Relaxed structures from a DFT study of Ge on Dy's site in Dy2O3 (Ia-3)

They can include metastable forms and reference structures, such as a clean host or a free molecule. Learned potentials proposed many of the starting structures, and made any amorphous part.

A periodic cell (Dy63GeO96, charge -1), relaxed in r2SCAN:
160
Lattice="-10.5989 -10.5989 0 -10.5989 0 -10.5989 0 -10.5989 -10.5989" pbc="T T T"
O -12.208 -12.069 -20.011
O -14.864 -14.41 -19.818
O -17.27 -16.942 -19.69
Dy -12.893 -10.558 -18.585
Dy -13.593 -15.897 -18.543
Dy -15.886 -13.234 -18.202
Dy -10.628 -7.939 -18.204
O -17.262 -14.839 -17.386
O -14.521 -11.628 -17.385
O -9.229 -9.554 -17.401
O -16.956 -19.705 -17.28
O -14.853 -17.394 -17.261
O -11.612 -12.082 -17.247
O -19.695 -17.247 -16.921
O -14.393 -14.517 -16.936
O -12.081 -9.217 -16.877
Dy -13.244 -18.203 -15.877
Dy -15.894 -15.892 -15.895
Dy -10.604 -15.882 -15.905
Dy -18.548 -13.583 -15.892
Dy -13.234 -12.884 -15.908
Dy -10.599 -10.59 -15.893
Dy -5.317 -10.606 -15.904
Dy -7.956 -8.284 -15.903
O -14.435 -19.824 -14.883
O -17.397 -17.262 -14.859
O -12.093 -14.511 -14.852
O -9.092 -11.968 -14.841
O -14.405 -9.213 -14.841
O -11.63 -17.368 -14.528
O -16.94 -14.396 -14.524
O -14.848 -12.085 -14.526
O -9.549 -9.089 -14.519
O -11.648 -6.782 -14.515
O -14.523 -16.938 -14.392
O -9.228 -14.854 -14.402
O -19.831 -14.834 -14.387
O -11.969 -11.635 -14.386
O -6.684 -9.554 -14.413
Dy -15.908 -18.553 -13.597
Dy -10.597 -13.243 -13.59
Dy -18.208 -15.895 -13.254
Dy -3.011 -10.579 -13.253
Dy -12.894 -15.891 -13.24
Dy -13.591 -10.59 -13.248
Dy -8.292 -10.595 -13.244
Dy -12.914 -5.288 -13.24
Dy -10.604 -18.555 -12.908
Dy -5.306 -13.252 -12.911
Dy -15.886 -13.243 -12.911
Dy -10.601 -7.942 -12.906
O -12.115 -19.949 -12.306
O -9.215 -16.927 -12.065
O -14.52 -14.843 -12.097
O -6.688 -11.659 -12.1
O -17.255 -11.642 -12.102
O -11.975 -9.545 -12.089
O -9.23 -6.34 -12.1
O -11.637 -14.381 -11.964
O -20.121 -12.084 -11.956
O -9.563 -12.086 -11.964
O -14.854 -9.094 -11.965
O -4.338 -9.131 -11.983
O -6.354 -6.789 -11.979
O -11.645 -3.79 -11.963
O -17.383 -14.528 -11.655
O -3.817 -11.982 -11.653
O -12.088 -17.217 -11.623
O -6.806 -14.528 -11.64
O -14.395 -11.964 -11.639
O -9.111 -9.221 -11.64
O -12.1 -6.665 -11.641
Ge -20.963 -10.741 -10.673
Dy -7.962 -18.211 -10.591
Dy -15.891 -15.907 -10.607
Dy -10.597 -15.898 -10.587
Dy -5.308 -15.896 -10.594
Dy -13.247 -13.59 -10.593
Dy -18.517 -12.921 -10.606
Dy -7.957 -12.907 -10.593
Dy -15.897 -10.592 -10.6
Dy -10.602 -10.594 -10.594
Dy -5.308 -10.605 -10.601
Dy -13.25 -8.284 -10.595
Dy -2.625 -8.299 -10.632
Dy -7.952 -7.601 -10.601
Dy -10.601 -5.291 -10.598
Dy -13.256 -2.979 -10.58
O -6.821 -9.226 -9.553
O -3.823 -6.67 -9.569
O -9.102 -3.914 -9.565
O -9.102 -14.514 -9.532
O -12.101 -11.964 -9.549
O -17.387 -9.225 -9.55
O -14.406 -6.671 -9.548
O -9.54 -17.379 -9.207
O -14.861 -14.402 -9.228
O -16.942 -12.092 -9.23
O -6.363 -12.107 -9.217
O -11.648 -9.096 -9.222
O -9.559 -6.793 -9.228
O -9.233 -1.018 -9.195
O -11.975 -14.843 -9.091
O -9.236 -11.635 -9.099
O -3.972 -9.576 -9.117
O -14.526 -9.55 -9.1
O -1.228 -8.918 -9.103
O -6.68 -6.337 -9.11
O -11.964 -4.292 -9.098
Dy -10.601 -13.242 -8.283
Dy -5.297 -7.957 -8.31
Dy -15.901 -7.945 -8.285
Dy -10.632 -2.621 -8.313
Dy -18.22 -10.583 -7.963
Dy -8.303 -5.288 -7.956
Dy -2.995 -5.316 -7.96
Dy -8.286 -15.891 -7.935
Dy -12.909 -10.594 -7.943
Dy -7.61 -10.599 -7.945
Dy -10.603 -7.943 -7.602
Dy -5.306 -2.653 -7.608
O -14.534 -11.645 -6.805
O -9.234 -9.552 -6.797
O -11.977 -6.346 -6.789
O -1.378 -6.317 -6.772
O -6.678 -4.257 -6.799
O -9.555 -14.388 -6.66
O -11.652 -12.088 -6.669
O -6.349 -9.097 -6.677
O -4.262 -6.801 -6.676
O -9.557 -3.793 -6.68
O -3.808 -3.934 -6.354
O -6.817 -1.371 -6.367
O -6.793 -11.963 -6.331
O -12.099 -9.222 -6.338
O -9.104 -6.665 -6.349
Dy -13.262 -12.909 -5.301
Dy -10.609 -10.592 -5.286
Dy -5.285 -10.585 -5.311
Dy -7.952 -8.286 -5.304
Dy -2.649 -7.598 -5.295
Dy -5.304 -5.298 -5.301
Dy 0.001 -5.29 -5.289
Dy -7.958 -2.989 -5.303
O -9.115 -11.968 -4.25
O -6.799 -6.672 -4.254
O -1.501 -3.918 -4.245
O -4.282 -1.513 -3.951
O -9.545 -9.099 -3.938
O -6.355 -3.808 -3.932
O -11.987 -11.653 -3.81
O -6.664 -9.546 -3.812
O -3.933 -6.336 -3.8
Dy -10.618 -13.235 -2.987
Dy -5.305 -7.942 -2.987
Dy -8.27 -10.588 -2.662
Dy -7.613 -5.303 -2.644
O -3.944 -4.265 -1.498
O -6.348 -6.797 -1.364
O -9.053 -9.25 -1.071

A periodic cell (Dy63GeO96, atomic moments summing to 0.8 μB), relaxed in r2SCAN:
160
Lattice="-10.5989 -10.5989 0 -10.5989 0 -10.5989 0 -10.5989 -10.5989" pbc="T T T"
O -12.061 -11.926 -20.201
O -14.847 -14.395 -19.835
O -17.277 -16.948 -19.706
Dy -13.582 -15.886 -18.552
Dy -12.887 -10.626 -18.557
Dy -15.894 -13.249 -18.21
Dy -10.568 -7.96 -18.213
O -17.266 -14.854 -17.396
O -14.516 -11.644 -17.4
O -9.22 -9.551 -17.381
O -16.945 -19.701 -17.276
O -14.847 -17.388 -17.271
O -11.638 -12.096 -17.283
O -19.702 -17.283 -16.953
O -12.089 -9.226 -16.987
O -14.399 -14.522 -16.946
Dy -13.244 -18.206 -15.896
Dy -15.894 -15.895 -15.896
Dy -10.597 -15.897 -15.895
Dy -18.55 -13.59 -15.898
Dy -13.246 -12.907 -15.899
Dy -15.903 -10.603 -15.89
Dy -10.597 -10.596 -15.897
Dy -7.94 -8.291 -15.891
O -9.105 -11.967 -14.851
O -14.398 -9.232 -14.857
O -14.393 -19.83 -14.844
O -17.387 -17.27 -14.85
O -12.097 -14.528 -14.849
O -11.639 -17.405 -14.513
O -16.941 -14.397 -14.525
O -14.848 -12.098 -14.525
O -9.552 -9.103 -14.524
O -11.646 -6.806 -14.534
O -14.521 -16.943 -14.401
O -19.827 -14.863 -14.412
O -9.228 -14.854 -14.396
O -11.969 -11.641 -14.407
O -6.666 -9.553 -14.398
Dy -15.888 -18.547 -13.585
Dy -10.599 -13.248 -13.591
Dy -12.91 -5.304 -13.255
Dy -18.203 -15.891 -13.247
Dy -12.901 -15.906 -13.244
Dy -13.588 -10.6 -13.246
Dy -8.29 -10.597 -13.245
Dy -2.975 -10.617 -13.236
Dy -10.62 -18.585 -12.867
Dy -5.306 -13.253 -12.909
Dy -15.897 -13.246 -12.9
Dy -10.595 -7.946 -12.903
O -9.229 -16.985 -12.091
O -14.521 -14.856 -12.094
O -17.258 -11.626 -12.094
O -6.67 -11.639 -12.09
O -11.966 -9.554 -12.095
O -9.223 -6.339 -12.09
O -11.955 -20.209 -12.021
O -11.637 -14.41 -11.971
O -20.106 -12.158 -12.019
O -9.553 -12.095 -11.97
O -14.846 -9.104 -11.968
O -4.229 -9.095 -11.96
O -6.34 -6.795 -11.967
O -11.655 -3.816 -11.981
O -12.1 -17.29 -11.629
O -17.391 -14.52 -11.64
O -6.802 -14.532 -11.644
O -14.396 -11.972 -11.639
O -3.818 -11.973 -11.647
O -9.097 -9.223 -11.639
O -12.087 -6.669 -11.642
Dy -7.964 -18.229 -10.579
Dy -15.895 -15.897 -10.597
Dy -10.595 -15.901 -10.598
Dy -13.244 -13.594 -10.599
Dy -18.571 -12.879 -10.624
Dy -7.947 -12.904 -10.597
Dy -15.892 -10.599 -10.593
Dy -10.595 -10.597 -10.596
Dy -5.293 -10.598 -10.596
Dy -13.241 -8.289 -10.598
Dy -2.63 -8.323 -10.593
Dy -7.946 -7.6 -10.594
Dy -10.594 -5.283 -10.602
Dy -13.237 -2.974 -10.618
Ge -0.039 -10.528 -10.518
O -9.101 -14.526 -9.556
O -12.092 -11.971 -9.556
O -17.379 -9.219 -9.552
O -14.397 -6.665 -9.554
O -3.79 -6.68 -9.554
O -6.782 -9.222 -9.549
O -9.103 -3.896 -9.544
O -0.892 -9.223 -9.303
O -9.555 -17.39 -9.221
O -14.853 -14.397 -9.226
O -16.969 -12.078 -9.216
O -6.34 -12.09 -9.227
O -11.635 -9.1 -9.225
O -9.553 -6.781 -9.224
O -9.308 -0.908 -9.196
O -11.967 -14.855 -9.104
O -9.221 -11.641 -9.099
O -14.518 -9.548 -9.099
O -3.889 -9.549 -9.098
O -6.667 -6.34 -9.094
O -11.965 -4.22 -9.105
Dy -10.597 -13.247 -8.292
Dy -15.891 -7.943 -8.29
Dy -5.29 -7.946 -8.288
Dy -10.589 -2.61 -8.329
Dy -18.221 -10.577 -7.967
Dy -2.99 -5.297 -7.95
Dy -8.287 -15.895 -7.948
Dy -12.902 -10.597 -7.949
Dy -7.601 -10.595 -7.943
Dy -8.296 -5.287 -7.945
Dy -10.593 -7.944 -7.603
Dy -5.312 -2.644 -7.609
O -14.529 -11.643 -6.799
O -9.222 -9.55 -6.784
O -1.365 -6.362 -6.816
O -11.967 -6.339 -6.795
O -6.676 -4.25 -6.791
O -9.554 -14.406 -6.676
O -11.643 -12.094 -6.673
O -6.341 -9.098 -6.663
O -4.252 -6.791 -6.673
O -9.561 -3.786 -6.677
O -6.811 -1.362 -6.351
O -6.79 -11.973 -6.348
O -12.092 -9.223 -6.346
O -9.097 -6.668 -6.336
O -3.811 -3.928 -6.349
Dy -13.252 -12.91 -5.303
Dy -15.896 -10.599 -5.301
Dy -10.601 -10.599 -5.294
Dy -7.952 -8.3 -5.277
Dy -2.651 -7.614 -5.311
Dy -5.302 -5.3 -5.297
Dy -0.003 -5.304 -5.306
Dy -7.953 -2.989 -5.298
O -9.102 -11.965 -4.268
O -1.506 -3.942 -4.271
O -6.795 -6.676 -4.249
O -9.56 -9.11 -3.888
O -6.352 -3.81 -3.924
O -4.256 -1.498 -3.925
O -11.976 -11.645 -3.814
O -6.68 -9.564 -3.789
O -3.929 -6.354 -3.809
Dy -10.6 -13.246 -2.989
Dy -5.302 -7.959 -2.989
Dy -8.338 -10.619 -2.603
Dy -7.613 -5.314 -2.646
O -3.929 -4.254 -1.5
O -6.356 -6.814 -1.365
O -9.216 -9.299 -0.907
Dy -5.299 -5.302 -0.004

A periodic cell (Dy63GeO96, charge -1), relaxed in r2SCAN:
160
Lattice="-10.5989 -10.5989 0 -10.5989 0 -10.5989 0 -10.5989 -10.5989" pbc="T T T"
O -12.311 -12.112 -19.946
O -14.879 -14.433 -19.827
O -17.277 -16.953 -19.709
Dy -13.593 -15.905 -18.554
Dy -12.918 -10.618 -18.545
Dy -15.877 -13.246 -18.206
Dy -10.576 -7.963 -18.22
O -17.259 -14.854 -17.398
O -14.528 -11.631 -17.368
O -9.205 -9.538 -17.382
O -14.856 -17.392 -17.263
O -16.918 -19.69 -17.249
O -11.624 -12.089 -17.216
O -19.695 -17.277 -16.957
O -12.062 -9.213 -16.954
O -14.391 -14.52 -16.939
Dy -13.25 -18.203 -15.896
Dy -15.893 -15.89 -15.893
Dy -10.603 -15.89 -15.905
Dy -18.544 -13.591 -15.902
Dy -13.239 -12.896 -15.888
Dy -15.908 -10.606 -15.878
Dy -10.584 -10.595 -15.902
Dy -7.932 -8.284 -15.894
Dy -10.596 -5.309 -15.907
O -14.398 -9.229 -14.86
O -14.387 -19.825 -14.834
O -17.387 -17.257 -14.843
O -12.093 -14.517 -14.843
O -9.089 -11.969 -14.848
O -11.653 -17.38 -14.527
O -16.935 -14.387 -14.518
O -14.846 -12.092 -14.511
O -9.532 -9.099 -14.519
O -11.638 -6.809 -14.536
O -14.523 -16.934 -14.396
O -19.816 -14.876 -14.428
O -9.224 -14.855 -14.402
O -11.959 -11.632 -14.385
O -6.659 -9.55 -14.391
Dy -15.893 -18.541 -13.586
Dy -10.589 -13.242 -13.592
Dy -12.91 -5.308 -13.258
Dy -18.199 -15.878 -13.234
Dy -12.907 -15.882 -13.243
Dy -13.584 -10.592 -13.243
Dy -8.28 -10.597 -13.245
Dy -2.985 -10.614 -13.24
Dy -10.6 -18.519 -12.917
Dy -5.297 -13.257 -12.91
Dy -15.904 -13.227 -12.882
Dy -10.59 -7.953 -12.909
O -11.979 -20.094 -12.085
O -9.228 -16.934 -12.095
O -14.519 -14.843 -12.084
O -19.932 -12.297 -12.118
O -17.225 -11.594 -12.08
O -6.663 -11.644 -12.088
O -11.957 -9.559 -12.088
O -9.213 -6.357 -12.107
O -11.635 -14.388 -11.966
O -9.543 -12.096 -11.967
O -14.832 -9.086 -11.971
O -4.254 -9.103 -11.966
O -6.329 -6.788 -11.965
O -11.655 -3.818 -11.988
O -3.805 -11.981 -11.654
O -12.096 -6.686 -11.664
O -12.102 -17.246 -11.637
O -17.37 -14.521 -11.626
O -6.802 -14.53 -11.647
O -14.377 -11.964 -11.636
O -9.092 -9.23 -11.638
Ge -10.742 -20.943 -10.698
Dy -7.963 -18.223 -10.592
Dy -10.597 -15.889 -10.597
Dy -13.243 -13.586 -10.59
Dy -18.573 -12.9 -10.554
Dy -7.938 -12.905 -10.595
Dy -15.884 -10.592 -10.588
Dy -10.589 -10.597 -10.595
Dy -5.281 -10.605 -10.591
Dy -13.237 -8.288 -10.595
Dy -2.672 -8.261 -10.6
Dy -7.94 -7.605 -10.6
Dy -15.902 -5.316 -10.609
Dy -10.598 -5.303 -10.609
Dy -5.304 -5.282 -10.585
Dy -13.25 -3.01 -10.585
O -9.096 -14.522 -9.553
O -17.394 -9.224 -9.554
O -6.788 -9.23 -9.551
O -14.408 -6.679 -9.557
O -9.113 -3.974 -9.574
O -12.083 -11.969 -9.547
O -3.806 -6.66 -9.543
O -1.007 -9.11 -9.316
O -9.552 -17.386 -9.233
O -14.837 -14.401 -9.213
O -16.866 -12.071 -9.212
O -6.332 -12.094 -9.224
O -11.633 -9.107 -9.223
O -9.55 -6.818 -9.228
O -11.96 -14.847 -9.095
O -9.215 -11.644 -9.099
O -14.511 -9.539 -9.086
O -3.919 -9.533 -9.1
O -6.671 -6.347 -9.095
O -11.979 -4.333 -9.134
O -9.104 -1.225 -8.917
Dy -10.59 -13.245 -8.285
Dy -15.899 -7.951 -8.285
Dy -5.301 -7.947 -8.284
Dy -10.628 -2.626 -8.299
Dy -8.283 -15.899 -7.952
Dy -8.307 -5.296 -7.956
Dy -18.199 -10.626 -7.944
Dy -12.901 -10.596 -7.943
Dy -7.599 -10.599 -7.942
Dy -2.982 -5.297 -7.942
Dy -10.598 -7.948 -7.601
Dy -5.291 -2.644 -7.597
O -14.511 -11.644 -6.782
O -9.225 -9.555 -6.794
O -1.36 -6.358 -6.813
O -11.976 -6.349 -6.789
O -6.674 -4.259 -6.801
O -9.547 -14.409 -6.678
O -11.638 -12.097 -6.666
O -6.344 -9.102 -6.663
O -4.25 -6.794 -6.673
O -9.567 -3.82 -6.67
O -6.784 -11.977 -6.351
O -12.1 -9.224 -6.343
O -9.107 -6.678 -6.335
O -3.797 -3.929 -6.336
O -6.768 -1.374 -6.316
Dy -13.237 -12.911 -5.289
Dy -15.884 -10.593 -5.292
Dy -10.597 -10.597 -5.29
Dy -7.956 -8.305 -5.283
Dy -2.642 -7.615 -5.31
Dy -5.299 -5.302 -5.3
Dy -7.957 -2.992 -5.319
O -9.1 -11.96 -4.312
O -6.797 -6.676 -4.258
O -1.5 -3.951 -4.276
O -9.566 -9.103 -3.911
O -6.349 -3.805 -3.935
O -4.243 -1.497 -3.92
O -11.962 -11.642 -3.787
O -6.682 -9.561 -3.791
O -3.93 -6.358 -3.813
Dy -10.571 -13.264 -2.989
Dy -5.301 -7.96 -2.991
Dy -7.605 -5.302 -2.655
Dy -8.318 -10.644 -2.604
O -3.949 -4.28 -1.518
O -6.363 -6.815 -1.375
O -9.198 -9.225 -1.016

A periodic cell (Dy31GeO48, charge -1), relaxed in r2SCAN:
80
Lattice="0 0 -10.5989 0 10.5989 0 10.5989 0 0" pbc="T T T"
Ge 10.59 0.021 -10.588
Dy 7.954 7.611 -10.596
Dy 2.628 8.301 -10.595
O 3.804 1.375 -9.553
O 6.792 3.926 -9.56
O 1.494 6.663 -9.56
O 9.035 9.182 -9.484
O 9.518 1.528 -9.208
O 1.045 3.804 -9.228
O 6.34 6.789 -9.229
O 4.274 9.11 -9.222
O 6.664 1.043 -9.105
O 3.929 4.258 -9.1
O 9.222 6.322 -9.112
O 1.399 9.51 -9.062
Dy 5.3 2.647 -8.298
Dy 10.586 7.974 -8.307
Dy 8.298 0.005 -7.969
Dy 2.3 5.302 -7.956
Dy 7.607 5.293 -7.958
Dy 2.986 10.595 -7.96
Dy 10.598 2.642 -7.614
Dy 5.306 7.955 -7.611
O 1.375 1.048 -6.796
O 9.225 4.252 -6.797
O 3.928 6.344 -6.802
O 6.671 9.558 -6.792
O 4.258 1.502 -6.669
O 6.343 3.801 -6.671
O 1.039 6.792 -6.678
O 9.56 9.105 -6.658
O 9.108 1.379 -6.331
O 1.5 3.929 -6.344
O 6.797 6.669 -6.347
O 3.806 9.225 -6.348
Dy 10.597 0.001 -5.3
Dy 2.645 2.301 -5.298
Dy 7.953 2.99 -5.296
Dy 5.298 5.3 -5.301
Dy 10.597 5.299 -5.304
Dy 2.641 7.608 -5.31
Dy 7.952 8.296 -5.303
Dy 5.296 10.598 -5.3
O 6.789 1.373 -4.259
O 3.798 3.93 -4.257
O 9.093 6.664 -4.265
O 1.489 9.225 -4.286
O 1.039 1.494 -3.936
O 9.556 3.806 -3.929
O 4.253 6.799 -3.932
O 6.338 9.096 -3.934
O 3.923 1.04 -3.807
O 6.668 4.254 -3.803
O 1.372 6.34 -3.814
O 9.222 9.552 -3.804
Dy 5.291 2.643 -2.993
Dy 0.007 7.954 -2.992
Dy 7.61 0.006 -2.646
Dy 2.99 5.307 -2.646
Dy 8.295 5.298 -2.648
Dy 2.292 10.584 -2.626
Dy 0.006 2.63 -2.299
Dy 5.297 7.954 -2.304
O 9.181 1.114 -1.556
O 1.377 4.273 -1.492
O 6.665 6.338 -1.505
O 3.944 9.565 -1.495
O 6.321 1.493 -1.376
O 4.252 3.806 -1.376
O 9.549 6.797 -1.379
O 1.128 9.025 -1.432
O 1.531 1.398 -1.087
O 6.797 9.225 -1.051
O 9.103 3.942 -1.038
O 3.807 6.672 -1.043
Dy 5.301 -0.001 0
Dy 7.97 2.297 -0.013
Dy 2.641 2.986 -0.005
Dy 0 5.303 -0.004
Dy 5.298 5.298 -0.004

A periodic cell (Dy31GeO48, charge +1), relaxed in HSE06:
80
Lattice="0 0 -10.5989 0 10.5989 0 10.5989 0 0" pbc="T T T"
Dy 7.996 2.243 -10.562
Dy 2.63 2.964 -10.559
O 9.291 9.349 -9.801
O 3.839 1.379 -9.556
O 6.83 3.916 -9.562
O 1.498 6.722 -9.571
O 9.8 1.307 -9.352
O 1.247 9.8 -9.297
O 1.042 3.84 -9.222
O 6.358 6.825 -9.25
O 4.173 9.105 -9.244
O 6.719 1.03 -9.102
O 3.922 4.246 -9.099
O 9.239 6.424 -9.108
Dy 0.036 7.996 -8.358
Dy 5.326 2.659 -8.289
Dy 2.963 0.041 -7.97
Dy 7.622 5.319 -7.959
Dy 8.354 10.563 -8
Dy 2.31 5.326 -7.944
Dy 0.041 2.631 -7.635
Dy 5.278 7.957 -7.627
O 1.379 1.044 -6.761
O 9.245 4.241 -6.826
O 3.921 6.359 -6.788
O 6.683 9.559 -6.834
O 4.245 1.502 -6.678
O 6.358 3.814 -6.679
O 1.037 6.831 -6.686
O 9.566 9.099 -6.725
O 9.104 1.358 -6.427
O 1.502 3.923 -6.355
O 6.784 6.677 -6.362
O 3.775 9.247 -6.361
Dy 0 -0.001 -5.303
Dy 5.299 0 -5.302
Dy 2.655 2.311 -5.273
Dy 7.955 2.974 -5.322
Dy 0 5.298 -5.301
Dy 5.298 5.299 -5.302
Dy 2.641 7.624 -5.284
Dy 7.941 8.287 -5.328
O 9.095 6.674 -4.25
O 6.824 1.352 -4.242
O 3.813 3.922 -4.243
O 1.492 9.24 -4.177
O 1.029 1.498 -3.879
O 9.557 3.766 -3.918
O 4.238 6.784 -3.925
O 6.351 9.096 -3.926
O 3.915 1.038 -3.77
O 6.676 4.239 -3.816
O 1.351 6.359 -3.778
O 9.219 9.555 -3.844
Dy 5.317 2.641 -2.977
Dy 10.554 7.968 -2.967
Dy 8.287 5.273 -2.659
Dy 2.243 0.037 -2.605
Dy 2.972 5.278 -2.646
Dy 7.634 10.554 -2.633
Dy 5.271 7.941 -2.315
Dy 10.562 2.603 -2.247
O 1.357 4.174 -1.494
O 6.674 6.351 -1.505
O 3.876 9.568 -1.502
O 6.424 1.493 -1.361
O 4.239 3.775 -1.354
O 9.554 6.758 -1.381
O 9.349 0.8 -1.309
O 0.8 9.291 -1.253
O 9.098 3.876 -1.033
O 3.766 6.682 -1.043
O 6.756 9.219 -1.047
O 1.304 1.248 -0.801
Dy 5.298 0 -0.003
Ge 10.597 0 -0.001
Dy 5.298 5.3 -0.002
Dy 10.597 5.299 -0.002
Dy 7.967 7.634 -0.046
Dy 2.6 8.354 -0.041

A periodic cell (Dy31GeO48, net moment 1 μB), relaxed in HSE06:
80
Lattice="0 0 -10.5989 0 10.5989 0 10.5989 0 0" pbc="T T T"
Dy 7.977 2.269 -10.597
Dy 2.63 2.972 -10.584
Ge 10.563 0.073 -10.523
O 3.827 1.38 -9.562
O 6.817 3.923 -9.564
O 1.5 6.703 -9.562
O 9.155 9.287 -9.639
O 9.736 1.36 -9.329
O 6.351 6.811 -9.251
O 1.035 3.821 -9.233
O 4.224 9.117 -9.232
O 1.279 9.716 -9.223
O 6.713 1.051 -9.1
O 3.923 4.251 -9.107
O 9.236 6.378 -9.114
Dy 5.311 2.655 -8.297
Dy 0.012 7.997 -8.349
Dy 2.976 0.024 -7.976
Dy 2.303 5.314 -7.957
Dy 7.615 5.313 -7.964
Dy 8.315 10.566 -7.975
Dy 0.033 2.637 -7.622
Dy 5.288 7.953 -7.627
O 1.376 1.044 -6.78
O 9.235 4.238 -6.829
O 3.925 6.346 -6.807
O 6.673 9.555 -6.819
O 4.25 1.501 -6.677
O 6.349 3.808 -6.681
O 1.032 6.813 -6.694
O 9.562 9.096 -6.694
O 9.102 1.372 -6.406
O 1.5 3.919 -6.358
O 6.789 6.673 -6.36
O 3.786 9.234 -6.368
Dy 10.595 0.001 -5.302
Dy 2.649 2.297 -5.282
Dy 7.95 2.98 -5.317
Dy 5.296 5.299 -5.306
Dy 10.592 5.295 -5.313
Dy 2.639 7.61 -5.308
Dy 7.947 8.286 -5.315
Dy 5.29 10.593 -5.299
O 6.811 1.356 -4.257
O 3.8 3.924 -4.255
O 9.082 6.652 -4.274
O 1.494 9.237 -4.273
O 1.034 1.491 -3.895
O 9.556 3.773 -3.931
O 4.246 6.796 -3.935
O 6.345 9.092 -3.936
O 3.915 1.032 -3.786
O 6.668 4.243 -3.813
O 1.362 6.334 -3.814
O 9.222 9.554 -3.825
Dy 5.302 2.638 -2.993
Dy 10.594 7.954 -2.994
Dy 2.981 5.294 -2.652
Dy 8.29 5.282 -2.66
Dy 2.248 10.582 -2.602
Dy 7.628 10.578 -2.639
Dy 10.573 2.607 -2.27
Dy 5.287 7.949 -2.312
O 1.367 4.213 -1.503
O 6.67 6.343 -1.514
O 3.935 9.582 -1.504
O 9.261 0.962 -1.416
O 6.376 1.505 -1.368
O 4.24 3.78 -1.371
O 9.548 6.775 -1.393
O 1.068 9.05 -1.417
O 6.784 9.224 -1.051
O 9.1 3.909 -1.033
O 3.791 6.673 -1.048
O 1.368 1.284 -0.89
Dy 0.006 5.313 -0.017
Dy 5.299 5.296 -0.013
Dy 7.967 7.626 -0.032
Dy 2.617 8.326 -0.04
Dy 5.306 10.596 -0.001

A periodic cell (Dy31GeO48, charge -1), relaxed in HSE06:
80
Lattice="0 0 -10.5989 0 10.5989 0 10.5989 0 0" pbc="T T T"
Dy 2.648 2.972 -10.591
Dy 0.016 5.29 -10.586
Dy 7.963 7.612 -10.58
O 3.806 1.357 -9.551
O 6.795 3.91 -9.573
O 1.515 6.682 -9.545
O 9.015 9.137 -9.431
O 1.072 3.806 -9.211
O 6.346 6.773 -9.227
O 4.248 9.077 -9.224
O 1.358 9.587 -9.198
O 6.646 1.008 -9.112
O 9.402 1.667 -9.112
O 3.94 4.246 -9.098
O 9.249 6.305 -9.085
Dy 5.32 2.63 -8.305
Dy 10.579 7.972 -8.308
Dy 2.983 0.003 -7.965
Dy 8.326 0.03 -7.985
Dy 7.622 5.266 -7.961
Dy 2.32 5.303 -7.945
Dy 10.589 2.649 -7.604
Dy 5.328 7.95 -7.612
O 1.378 1.03 -6.801
O 9.235 4.264 -6.767
O 3.95 6.345 -6.796
O 6.688 9.559 -6.801
O 4.253 1.484 -6.688
O 6.358 3.778 -6.666
O 1.058 6.811 -6.671
O 9.601 9.107 -6.645
O 6.821 6.657 -6.351
O 3.8 9.224 -6.359
O 9.129 1.371 -6.274
O 1.523 3.948 -6.326
Dy 0.005 0.004 -5.28
Dy 2.658 2.308 -5.311
Dy 7.975 2.986 -5.27
Dy 0.013 5.31 -5.298
Dy 5.319 5.291 -5.303
Dy 2.657 7.609 -5.298
Dy 7.97 8.296 -5.315
Dy 5.314 10.591 -5.317
O 6.779 1.368 -4.271
O 3.814 3.923 -4.261
O 9.117 6.681 -4.242
O 1.513 9.219 -4.233
O 6.338 9.077 -3.957
O 1.077 1.503 -3.933
O 9.586 3.824 -3.918
O 4.264 6.783 -3.936
O 3.938 1.036 -3.819
O 6.684 4.255 -3.789
O 1.379 6.353 -3.789
O 9.231 9.537 -3.797
Dy 5.304 2.637 -2.992
Dy 10.597 7.958 -2.975
Dy 7.609 0.009 -2.652
Dy 2.338 0.005 -2.65
Dy 2.997 5.286 -2.649
Dy 8.312 5.298 -2.634
Dy 0.012 2.629 -2.303
Dy 5.321 7.935 -2.321
O 9.114 1.219 -1.695
O 1.397 4.261 -1.474
O 6.676 6.329 -1.504
O 3.94 9.525 -1.511
O 6.278 1.463 -1.378
O 4.255 3.791 -1.372
O 9.576 6.809 -1.357
O 1.062 9.122 -1.335
O 1.546 1.337 -1.056
O 3.816 6.654 -1.053
O 6.803 9.209 -1.053
O 9.12 3.969 -1.021
Ge 0.223 10.463 -0.06
Dy 7.993 2.282 -0.034
Dy 5.316 5.276 -0.006
Dy 2.679 8.264 -0.006
Dy 5.312 10.582 -0.003
